Relaxed structures: GaAlSb2

In GaAlSb2, every Ga atom was replaced by Sc or In. Each began in the structure of GaAlSb2, and the atoms and the lattice relaxed within its symmetry.

ScAlSb2 (P63mc), relaxed in rev-vdW-DF2 (Quantum ESPRESSO):
{"group": "P6_3mc", "cell": {"a": 4.234, "c": 14.385}, "sites": [["Al", "2a", 0, 0, 0.2854], ["Sb", "2a", 0, 0, 0.1048], ["Sb", "2b", "1/3", "2/3", 0.8678], ["Sc", "2b", "1/3", "2/3", 0.502]]}

InAlSb2 (P63mc), unstable to distortion according to a learned potential, relaxed in r2SCAN+D3(BJ) (VASP):
{"group": "P6_3mc", "cell": {"a": 4.344, "c": 14.452}, "sites": [["Al", "2a", 0, 0, 0.286], ["In", "2b", "1/3", "2/3", 0.5152], ["Sb", "2a", 0, 0, 0.1023], ["Sb", "2b", "1/3", "2/3", 0.8564]]}

InAlSb2 (P63mc), unstable to distortion according to a learned potential, relaxed in rev-vdW-DF2 (Quantum ESPRESSO):
{"group": "P6_3mc", "cell": {"a": 4.358, "c": 14.628}, "sites": [["Al", "2a", 0, 0, 0.2862], ["In", "2b", "1/3", "2/3", 0.5128], ["Sb", "2a", 0, 0, 0.1033], ["Sb", "2b", "1/3", "2/3", 0.8577]]}

InAlSb2 (P63mc), held on the lattice of GaAlSb2, relaxed in r2SCAN+D3(BJ) (VASP):
{"group": "P6_3mc", "cell": {"a": 4.255, "c": 14.079}, "sites": [["Al", "2a", 0, 0, 0.2866], ["In", "2b", "1/3", "2/3", 0.5111], ["Sb", "2a", 0, 0, 0.1029], ["Sb", "2b", "1/3", "2/3", 0.8594]]}

InAlSb2 (P63mc), held on the lattice of GaAlSb2, relaxed in rev-vdW-DF2 (Quantum ESPRESSO):
{"group": "P6_3mc", "cell": {"a": 4.272, "c": 14.202}, "sites": [["Al", "2a", 0, 0, 0.2869], ["In", "2b", "1/3", "2/3", 0.5091], ["Sb", "2a", 0, 0, 0.1036], ["Sb", "2b", "1/3", "2/3", 0.8604]]}
